Relaxed structures: BaSr2CaSe4

Biaxial strain was applied to BaSr2CaSe4 in the (010) plane. Positive strain is tensile. Indices refer to the conventional cell of the ordered crystal (Cmmm). The atoms and the rest of the lattice relaxed, so that the only stress is the imposed one.

BaSr2CaSe4 (Cmmm), relaxed in r2SCAN (our DFT code):
{"group": "Cmmm", "cell": {"a": 8.896, "b": 12.569, "c": 4.439}, "sites": [["Ba", "2a", 0, 0, 0], ["Ca", "2b", 0, 0.5, 0], ["Se", "4h", 0.2323, 0.5, 0.5], ["Se", "4i", 0, 0.2589, 0], ["Sr", "4f", 0.25, 0.25, 0.5]]}

BaSr2CaSe4 (Cmmm), relaxed in LDA (GPAW):
{"group": "Cmmm", "cell": {"a": 8.692, "b": 12.282, "c": 4.339}, "sites": [["Ba", "2a", 0, 0, 0], ["Ca", "2b", 0, 0.5, 0], ["Se", "4h", 0.2312, 0.5, 0.5], ["Se", "4i", 0, 0.2594, 0], ["Sr", "4f", 0.25, 0.25, 0.5]]}

BaSr2CaSe4 (Cmmm), -1.5% biaxial strain in the (010) plane, relaxed in r2SCAN (our DFT code):
{"group": "Cmmm", "cell": {"a": 8.763, "b": 12.633, "c": 4.372}, "sites": [["Ba", "2a", 0, 0, 0], ["Ca", "2b", 0, 0.5, 0], ["Se", "4h", 0.2315, 0.5, 0.5], ["Se", "4i", 0, 0.2585, 0], ["Sr", "4f", 0.25, 0.25, 0.5]]}

BaSr2CaSe4 (Cmmm), -1.5% biaxial strain in the (010) plane, relaxed in PBEsol (our DFT code):
{"group": "Cmmm", "cell": {"a": 8.648, "b": 12.466, "c": 4.318}, "sites": [["Ba", "2a", 0, 0, 0], ["Ca", "2b", 0, 0.5, 0], ["Se", "4h", 0.2317, 0.5, 0.5], ["Se", "4i", 0, 0.2584, 0], ["Sr", "4f", 0.25, 0.25, 0.5]]}

BaSr2CaSe4 (Cmmm), -1.5% biaxial strain in the (010) plane, relaxed in LDA (GPAW):
{"group": "Cmmm", "cell": {"a": 8.562, "b": 12.335, "c": 4.275}, "sites": [["Ba", "2a", 0, 0, 0], ["Ca", "2b", 0, 0.5, 0], ["Se", "4h", 0.2304, 0.5, 0.5], ["Se", "4i", 0, 0.2592, 0], ["Sr", "4f", 0.25, 0.25, 0.5]]}

BaSr2CaSe4 (Cmmm), -0.75% biaxial strain in the (010) plane, relaxed in r2SCAN (our DFT code):
{"group": "Cmmm", "cell": {"a": 8.829, "b": 12.6, "c": 4.406}, "sites": [["Ba", "2a", 0, 0, 0], ["Ca", "2b", 0, 0.5, 0], ["Se", "4h", 0.2319, 0.5, 0.5], ["Se", "4i", 0, 0.2587, 0], ["Sr", "4f", 0.25, 0.25, 0.5]]}

BaSr2CaSe4 (Cmmm), -0.75% biaxial strain in the (010) plane, relaxed in PBEsol (our DFT code):
{"group": "Cmmm", "cell": {"a": 8.714, "b": 12.437, "c": 4.351}, "sites": [["Ba", "2a", 0, 0, 0], ["Ca", "2b", 0, 0.5, 0], ["Se", "4h", 0.2321, 0.5, 0.5], ["Se", "4i", 0, 0.2586, 0], ["Sr", "4f", 0.25, 0.25, 0.5]]}

BaSr2CaSe4 (Cmmm), -0.75% biaxial strain in the (010) plane, relaxed in LDA (GPAW):
{"group": "Cmmm", "cell": {"a": 8.627, "b": 12.308, "c": 4.307}, "sites": [["Ba", "2a", 0, 0, 0], ["Ca", "2b", 0, 0.5, 0], ["Se", "4h", 0.2308, 0.5, 0.5], ["Se", "4i", 0, 0.2593, 0], ["Sr", "4f", 0.25, 0.25, 0.5]]}

BaSr2CaSe4 (Cmmm), +0.75% biaxial strain in the (010) plane, relaxed in r2SCAN (our DFT code):
{"group": "Cmmm", "cell": {"a": 8.963, "b": 12.538, "c": 4.472}, "sites": [["Ba", "2a", 0, 0, 0], ["Ca", "2b", 0, 0.5, 0], ["Se", "4h", 0.2327, 0.5, 0.5], ["Se", "4i", 0, 0.259, 0], ["Sr", "4f", 0.25, 0.25, 0.5]]}

BaSr2CaSe4 (Cmmm), +0.75% biaxial strain in the (010) plane, relaxed in PBEsol (our DFT code):
{"group": "Cmmm", "cell": {"a": 8.846, "b": 12.379, "c": 4.417}, "sites": [["Ba", "2a", 0, 0, 0], ["Ca", "2b", 0, 0.5, 0], ["Se", "4h", 0.2329, 0.5, 0.5], ["Se", "4i", 0, 0.2589, 0], ["Sr", "4f", 0.25, 0.25, 0.5]]}

BaSr2CaSe4 (Cmmm), +0.75% biaxial strain in the (010) plane, relaxed in LDA (GPAW):
{"group": "Cmmm", "cell": {"a": 8.758, "b": 12.256, "c": 4.372}, "sites": [["Ba", "2a", 0, 0, 0], ["Ca", "2b", 0, 0.5, 0], ["Se", "4h", 0.2317, 0.5, 0.5], ["Se", "4i", 0, 0.2596, 0], ["Sr", "4f", 0.25, 0.25, 0.5]]}

BaSr2CaSe4 (Cmmm), +1.5% biaxial strain in the (010) plane, relaxed in r2SCAN (our DFT code):
{"group": "Cmmm", "cell": {"a": 9.03, "b": 12.507, "c": 4.506}, "sites": [["Ba", "2a", 0, 0, 0], ["Ca", "2b", 0, 0.5, 0], ["Se", "4h", 0.2332, 0.5, 0.5], ["Se", "4i", 0, 0.2592, 0], ["Sr", "4f", 0.25, 0.25, 0.5]]}

BaSr2CaSe4 (Cmmm), +1.5% biaxial strain in the (010) plane, relaxed in PBEsol (our DFT code):
{"group": "Cmmm", "cell": {"a": 8.912, "b": 12.351, "c": 4.45}, "sites": [["Ba", "2a", 0, 0, 0], ["Ca", "2b", 0, 0.5, 0], ["Se", "4h", 0.2334, 0.5, 0.5], ["Se", "4i", 0, 0.2591, 0], ["Sr", "4f", 0.25, 0.25, 0.5]]}

BaSr2CaSe4 (Cmmm), +1.5% biaxial strain in the (010) plane, relaxed in LDA (GPAW):
{"group": "Cmmm", "cell": {"a": 8.823, "b": 12.23, "c": 4.405}, "sites": [["Ba", "2a", 0, 0, 0], ["Ca", "2b", 0, 0.5, 0], ["Se", "4h", 0.2321, 0.5, 0.5], ["Se", "4i", 0, 0.2597, 0], ["Sr", "4f", 0.25, 0.25, 0.5]]}

BaSr2CaSe4 (Cmmm), +1.5% biaxial strain in the (010) plane, other dimensions held, relaxed in r2SCAN (our DFT code):
{"group": "Cmmm", "cell": {"a": 9.03, "b": 12.569, "c": 4.506}, "sites": [["Ba", "2a", 0, 0, 0], ["Ca", "2b", 0, 0.5, 0], ["Se", "4h", 0.2331, 0.5, 0.5], ["Se", "4i", 0, 0.2591, 0], ["Sr", "4f", 0.25, 0.25, 0.5]]}

BaSr2CaSe4 (Cmmm), +1.5% biaxial strain in the (010) plane, other dimensions held, relaxed in PBEsol (our DFT code):
{"group": "Cmmm", "cell": {"a": 8.912, "b": 12.408, "c": 4.45}, "sites": [["Ba", "2a", 0, 0, 0], ["Ca", "2b", 0, 0.5, 0], ["Se", "4h", 0.2333, 0.5, 0.5], ["Se", "4i", 0, 0.259, 0], ["Sr", "4f", 0.25, 0.25, 0.5]]}

BaSr2CaSe4 (Cmmm), +1.5% biaxial strain in the (010) plane, other dimensions held, relaxed in LDA (GPAW):
{"group": "Cmmm", "cell": {"a": 8.823, "b": 12.284, "c": 4.405}, "sites": [["Ba", "2a", 0, 0, 0], ["Ca", "2b", 0, 0.5, 0], ["Se", "4h", 0.2321, 0.5, 0.5], ["Se", "4i", 0, 0.2596, 0], ["Sr", "4f", 0.25, 0.25, 0.5]]}
